Relaxed structures: Ga2AlN2As

The amount of S in Ga2AlN2As was varied, by putting it in place of one As atom (next to 1 Al and 3 Ga) in cells of 48 and 24 atoms. In each cell the atoms and the lattice relaxed.

Ga2AlN2As (P3m1), relaxed in r2SCAN:
{"group": "P3m1", "cell": {"a": 3.401, "c": 17.154}, "sites": [["Al", "1a", 0, 0, 0.5135], ["Al", "1a", 0, 0, 0.7971], ["As", "1a", 0, 0, 0.3008], ["As", "1a", 0, 0, 0.9408], ["Ga", "1a", 0, 0, 0.1562], ["Ga", "1c", "2/3", "1/3", 0.0108], ["Ga", "1c", "2/3", "1/3", 0.3706], ["Ga", "1c", "2/3", "1/3", 0.6556], ["N", "1a", 0, 0, 0.624], ["N", "1c", "2/3", "1/3", 0.1248], ["N", "1c", "2/3", "1/3", 0.4853], ["N", "1c", "2/3", "1/3", 0.7704]]}

Ga2AlN2As (P3m1), relaxed in PBEsol:
{"group": "P3m1", "cell": {"a": 3.388, "c": 17.224}, "sites": [["Al", "1a", 0, 0, 0.5135], ["Al", "1a", 0, 0, 0.7956], ["As", "1a", 0, 0, 0.3006], ["As", "1a", 0, 0, 0.9397], ["Ga", "1a", 0, 0, 0.1566], ["Ga", "1c", "2/3", "1/3", 0.012], ["Ga", "1c", "2/3", "1/3", 0.3717], ["Ga", "1c", "2/3", "1/3", 0.6551], ["N", "1a", 0, 0, 0.6242], ["N", "1c", "2/3", "1/3", 0.1252], ["N", "1c", "2/3", "1/3", 0.4859], ["N", "1c", "2/3", "1/3", 0.7699]]}

Ga2AlN2As (P3m1), relaxed in r2SCAN+SOC:
{"group": "P3m1", "cell": {"a": 3.401, "c": 17.149}, "sites": [["Al", "1a", 0, 0, 0.5135], ["Al", "1a", 0, 0, 0.7971], ["As", "1a", 0, 0, 0.3009], ["As", "1a", 0, 0, 0.9408], ["Ga", "1a", 0, 0, 0.1563], ["Ga", "1c", "2/3", "1/3", 0.0109], ["Ga", "1c", "2/3", "1/3", 0.3705], ["Ga", "1c", "2/3", "1/3", 0.6555], ["N", "1a", 0, 0, 0.624], ["N", "1c", "2/3", "1/3", 0.1248], ["N", "1c", "2/3", "1/3", 0.4853], ["N", "1c", "2/3", "1/3", 0.7704]]}

Ga2AlN2As (P3m1), relaxed in HISS:
{"group": "P3m1", "cell": {"a": 3.388, "c": 16.968}, "sites": [["Al", "1a", 0, 0, 0.5129], ["Al", "1a", 0, 0, 0.7971], ["As", "1a", 0, 0, 0.3014], ["As", "1a", 0, 0, 0.9414], ["Ga", "1a", 0, 0, 0.1575], ["Ga", "1c", "2/3", "1/3", 0.0112], ["Ga", "1c", "2/3", "1/3", 0.3696], ["Ga", "1c", "2/3", "1/3", 0.655], ["N", "1a", 0, 0, 0.624], ["N", "1c", "2/3", "1/3", 0.1254], ["N", "1c", "2/3", "1/3", 0.4848], ["N", "1c", "2/3", "1/3", 0.7698]]}

Ga2AlN2As (P3m1), relaxed in HSE06:
{"group": "P3m1", "cell": {"a": 3.405, "c": 17.098}, "sites": [["Al", "1a", 0, 0, 0.5131], ["Al", "1a", 0, 0, 0.7963], ["As", "1a", 0, 0, 0.3015], ["As", "1a", 0, 0, 0.9406], ["Ga", "1a", 0, 0, 0.1574], ["Ga", "1c", "2/3", "1/3", 0.0114], ["Ga", "1c", "2/3", "1/3", 0.3703], ["Ga", "1c", "2/3", "1/3", 0.6548], ["N", "1a", 0, 0, 0.6239], ["N", "1c", "2/3", "1/3", 0.1254], ["N", "1c", "2/3", "1/3", 0.4855], ["N", "1c", "2/3", "1/3", 0.7698]]}

S substituting for As (next to 1 Al and 3 Ga) in Ga2AlN2As (P3m1), 12.5% S, relaxed in r2SCAN:
{"group": "P3m1", "cell": {"a": 6.803, "c": 17.102}, "sites": [["Al", "1a", 0, 0, 0.5139], ["Al", "1a", 0, 0, 0.7969], ["Al", "3d", 0.0016, 0.5008, 0.7969], ["Al", "3d", 0.5001, 0.0002, 0.5141], ["As", "1a", 0, 0, 0.3007], ["As", "3d", 0.0053, 0.5026, 0.9403], ["As", "3d", 0.5, 0, 0.3008], ["Ga", "1a", 0, 0, 0.156], ["Ga", "1b", "1/3", "2/3", 0.0124], ["Ga", "1b", "1/3", "2/3", 0.3709], ["Ga", "1b", "1/3", "2/3", 0.6553], ["Ga", "3d", 0.3327, 0.1664, 0.656], ["Ga", "3d", 0.3335, 0.1667, 0.3707], ["Ga", "3d", 0.3371, 0.1685, 0.0087], ["Ga", "3d", 0.5, 0.0001, 0.1557], ["N", "1a", 0, 0, 0.6249], ["N", "1b", "1/3", "2/3", 0.1255], ["N", "1b", "1/3", "2/3", 0.4863], ["N", "1b", "1/3", "2/3", 0.7704], ["N", "3d", 0.3307, 0.1654, 0.1224], ["N", "3d", 0.331, 0.1655, 0.7721], ["N", "3d", 0.3333, 0.1667, 0.486], ["N", "3d", 0.5004, 0.0007, 0.6252], ["S", "1a", 0, 0, 0.9403]]}

S substituting for As (next to 1 Al and 3 Ga) in Ga2AlN2As (P3m1), 12.5% S, relaxed in PBEsol:
{"group": "P3m1", "cell": {"a": 6.773, "c": 17.18}, "sites": [["Al", "1a", 0, 0, 0.5141], ["Al", "1a", 0, 0, 0.7965], ["Al", "3d", 0.0014, 0.5007, 0.7961], ["Al", "3d", 0.5001, 0.0002, 0.5142], ["As", "1a", 0, 0, 0.3002], ["As", "3d", 0.0002, 0.5001, 0.3003], ["As", "3d", 0.0056, 0.5028, 0.9395], ["Ga", "1a", 0, 0, 0.1557], ["Ga", "1b", "1/3", "2/3", 0.0136], ["Ga", "1b", "1/3", "2/3", 0.3723], ["Ga", "1b", "1/3", "2/3", 0.6553], ["Ga", "3d", 0.3328, 0.1664, 0.656], ["Ga", "3d", 0.3335, 0.1667, 0.3719], ["Ga", "3d", 0.3346, 0.1673, 0.009], ["Ga", "3d", 0.5004, 0.0007, 0.1555], ["N", "1a", 0, 0, 0.6251], ["N", "1b", "1/3", "2/3", 0.1261], ["N", "1b", "1/3", "2/3", 0.4871], ["N", "1b", "1/3", "2/3", 0.7701], ["N", "3d", 0.3308, 0.1654, 0.1225], ["N", "3d", 0.3315, 0.1657, 0.7718], ["N", "3d", 0.3333, 0.1666, 0.4865], ["N", "3d", 0.5004, 0.0007, 0.6254], ["S", "1a", 0, 0, 0.9375]]}

S substituting for As (next to 1 Al and 3 Ga) in Ga2AlN2As (P3m1), 12.5% S, relaxed in r2SCAN+SOC:
{"group": "P3m1", "cell": {"a": 6.803, "c": 17.097}, "sites": [["Al", "1a", 0, 0, 0.5138], ["Al", "1a", 0, 0, 0.797], ["Al", "3d", 0.0016, 0.5008, 0.7969], ["Al", "3d", 0.5001, 0.0003, 0.514], ["As", "1a", 0, 0, 0.3008], ["As", "3d", 0.0051, 0.5026, 0.9403], ["As", "3d", 0.5, 0, 0.3007], ["Ga", "1a", 0, 0, 0.1561], ["Ga", "1b", "1/3", "2/3", 0.0123], ["Ga", "1b", "1/3", "2/3", 0.3708], ["Ga", "1b", "1/3", "2/3", 0.6553], ["Ga", "3d", 0.3327, 0.1664, 0.656], ["Ga", "3d", 0.3335, 0.1668, 0.3707], ["Ga", "3d", 0.337, 0.1685, 0.0087], ["Ga", "3d", 0.5, 0, 0.1558], ["N", "1a", 0, 0, 0.6249], ["N", "1b", "1/3", "2/3", 0.1255], ["N", "1b", "1/3", "2/3", 0.4863], ["N", "1b", "1/3", "2/3", 0.7704], ["N", "3d", 0.3307, 0.1654, 0.1224], ["N", "3d", 0.331, 0.1655, 0.7721], ["N", "3d", 0.3333, 0.1667, 0.486], ["N", "3d", 0.5004, 0.0007, 0.6252], ["S", "1a", 0, 0, 0.9403]]}

S substituting for As (next to 1 Al and 3 Ga) in Ga2AlN2As (P3m1), 12.5% S, relaxed in HISS:
{"group": "P3m1", "cell": {"a": 6.784, "c": 16.888}, "sites": [["Al", "1a", 0, 0, 0.5128], ["Al", "1a", 0, 0, 0.7962], ["Al", "3d", 0.0018, 0.5009, 0.7962], ["Al", "3d", 0.5001, 0.0003, 0.513], ["As", "1a", 0, 0, 0.3018], ["As", "3d", 0.0051, 0.5026, 0.9406], ["As", "3d", 0.5001, 0.0001, 0.3017], ["Ga", "1a", 0, 0, 0.158], ["Ga", "1b", "1/3", "2/3", 0.0128], ["Ga", "1b", "1/3", "2/3", 0.3695], ["Ga", "1b", "1/3", "2/3", 0.6542], ["Ga", "3d", 0.0002, 0.5001, 0.1578], ["Ga", "3d", 0.3327, 0.1663, 0.6549], ["Ga", "3d", 0.3335, 0.1667, 0.3695], ["Ga", "3d", 0.3377, 0.1689, 0.0094], ["N", "1a", 0, 0, 0.6249], ["N", "1b", "1/3", "2/3", 0.1262], ["N", "1b", "1/3", "2/3", 0.486], ["N", "1b", "1/3", "2/3", 0.7696], ["N", "3d", 0.3306, 0.1653, 0.7713], ["N", "3d", 0.3309, 0.1655, 0.1232], ["N", "3d", 0.3334, 0.1667, 0.4857], ["N", "3d", 0.5004, 0.0008, 0.6252], ["S", "1a", 0, 0, 0.9422]]}

S substituting for As (next to 1 Al and 3 Ga) in Ga2AlN2As (P3m1), 12.5% S, relaxed in HSE06:
{"group": "P3m1", "cell": {"a": 6.817, "c": 17.029}, "sites": [["Al", "1a", 0, 0, 0.5134], ["Al", "1a", 0, 0, 0.7959], ["Al", "3d", 0.0017, 0.5009, 0.7959], ["Al", "3d", 0.5001, 0.0003, 0.5136], ["As", "1a", 0, 0, 0.3016], ["As", "3d", 0.0053, 0.5027, 0.94], ["As", "3d", 0.5001, 0.0001, 0.3014], ["Ga", "1a", 0, 0, 0.1571], ["Ga", "1b", "1/3", "2/3", 0.0127], ["Ga", "1b", "1/3", "2/3", 0.3705], ["Ga", "1b", "1/3", "2/3", 0.6544], ["Ga", "3d", 0.0001, 0.5, 0.1568], ["Ga", "3d", 0.3327, 0.1663, 0.6551], ["Ga", "3d", 0.3336, 0.1668, 0.3705], ["Ga", "3d", 0.3375, 0.1688, 0.0091], ["N", "1a", 0, 0, 0.625], ["N", "1b", "1/3", "2/3", 0.1261], ["N", "1b", "1/3", "2/3", 0.4866], ["N", "1b", "1/3", "2/3", 0.7698], ["N", "3d", 0.3308, 0.1654, 0.7716], ["N", "3d", 0.3309, 0.1654, 0.1229], ["N", "3d", 0.3333, 0.1667, 0.4864], ["N", "3d", 0.5004, 0.0008, 0.6253], ["S", "1a", 0, 0, 0.941]]}

S substituting for As (next to 1 Al and 3 Ga) in Ga2AlN2As (P3m1), 25% S, relaxed in r2SCAN (doubtful: the cells may differ in a second way, such as a distortion that only some of them made, so their differences needn't come from the stated change):
24
Lattice="3.3173 0 0 -1.6587 2.8729 0 0 0 37.1501" pbc="T T T"
Ga 1.659 0.958 0.346
N 1.659 0.958 2.291
Ga 0 0 2.876
As 0 0 5.33
Ga 1.659 0.958 6.59
N 1.659 0.958 8.527
Al 0 0 9.083
N 0 0 10.951
Ga 1.659 0.958 11.589
N 1.659 0.958 13.525
Al 0 0 14.081
S 0 0 16.319
Ga 1.659 0.958 17.804
Ga 0 0 21.623
N 1.659 0.958 21.647
As 0 0 24.987
Ga 1.659 0.958 26.392
N 1.659 0.958 28.387
Al 0 0 28.837
N 0 0 30.761
Ga 1.659 0.958 31.297
N 1.659 0.958 33.293
Al 0 0 33.748
As 0 0 36.23

S substituting for As (next to 1 Al and 3 Ga) in Ga2AlN2As (P3m1), 25% S, relaxed in PBEsol (doubtful: the cells may differ in a second way, such as a distortion that only some of them made, so their differences needn't come from the stated change):
24
Lattice="3.2748 0 0 -1.6374 2.836 0 0 0 37.5556" pbc="T T T"
Ga 1.637 0.945 0.339
N 1.637 0.945 2.303
Ga 0 0 2.899
As 0 0 5.431
Ga 1.637 0.945 6.838
N 1.637 0.945 8.781
Al 0 0 9.343
N 0 0 11.217
Ga 1.637 0.945 11.866
N 1.637 0.945 13.805
Al 0 0 14.371
S 0 0 16.614
Ga 1.637 0.945 18.162
Ga 0 0 21.82
N 1.637 0.945 21.857
As 0 0 25.085
Ga 1.637 0.945 26.556
N 1.637 0.945 28.539
Al 0 0 29.019
N 0 0 30.94
Ga 1.637 0.945 31.512
N 1.637 0.945 33.506
Al 0 0 33.989
As 0 0 36.486

S substituting for As (next to 1 Al and 3 Ga) in Ga2AlN2As (P3m1), 25% S, relaxed in r2SCAN+SOC (doubtful: the cells may differ in a second way, such as a distortion that only some of them made, so their differences needn't come from the stated change):
24
Lattice="3.3166 0 0 -1.6583 2.8723 0 0 0 37.1731" pbc="T T T"
Ga 1.658 0.957 0.346
N 1.658 0.957 2.292
Ga 0 0 2.876
As 0 0 5.333
Ga 1.658 0.957 6.596
N 1.658 0.957 8.534
Al 0 0 9.09
N 0 0 10.958
Ga 1.658 0.957 11.597
N 1.658 0.957 13.533
Al 0 0 14.089
S 0 0 16.327
Ga 1.658 0.957 17.812
Ga 0 0 21.636
N 1.658 0.957 21.66
As 0 0 25.005
Ga 1.658 0.957 26.41
N 1.658 0.957 28.405
Al 0 0 28.856
N 0 0 30.779
Ga 1.658 0.957 31.317
N 1.658 0.957 33.313
Al 0 0 33.768
As 0 0 36.251

S substituting for As (next to 1 Al and 3 Ga) in Ga2AlN2As (P3m1), 25% S, relaxed in HISS (doubtful: the cells may differ in a second way, such as a distortion that only some of them made, so their differences needn't come from the stated change):
24
Lattice="3.2942 0 0 -1.6471 2.8528 0 0 0 37.3919" pbc="T T T"
Ga 1.647 0.951 0.368
N 1.647 0.951 2.305
Ga 0 0 2.877
As 0 0 5.321
Ga 1.647 0.951 6.581
N 1.647 0.951 8.497
Al 0 0 9.064
N 0 0 10.917
Ga 1.647 0.951 11.551
N 1.647 0.951 13.466
Al 0 0 14.034
S 0 0 16.257
Ga 1.647 0.951 17.748
Ga 0 0 21.813
N 1.647 0.951 21.838
As 0 0 25.324
Ga 1.647 0.951 26.733
N 1.647 0.951 28.71
Al 0 0 29.161
N 0 0 31.075
Ga 1.647 0.951 31.598
N 1.647 0.951 33.578
Al 0 0 34.033
As 0 0 36.507

S substituting for As (next to 1 Al and 3 Ga) in Ga2AlN2As (P3m1), 25% S, relaxed in HSE06 (doubtful: the cells may differ in a second way, such as a distortion that only some of them made, so their differences needn't come from the stated change):
24
Lattice="3.3125 0 0 -1.6563 2.8687 0 0 0 37.8049" pbc="T T T"
Ga 1.656 0.956 0.378
N 1.656 0.956 2.329
Ga 0 0 2.904
As 0 0 5.366
Ga 1.656 0.956 6.64
N 1.656 0.956 8.572
Al 0 0 9.134
N 0 0 10.996
Ga 1.656 0.956 11.637
N 1.656 0.956 13.568
Al 0 0 14.131
S 0 0 16.364
Ga 1.656 0.956 17.866
Ga 0 0 22.08
N 1.656 0.956 22.104
As 0 0 25.666
Ga 1.656 0.956 27.091
N 1.656 0.956 29.084
Al 0 0 29.532
N 0 0 31.454
Ga 1.656 0.956 31.985
N 1.656 0.956 33.979
Al 0 0 34.433
As 0 0 36.915
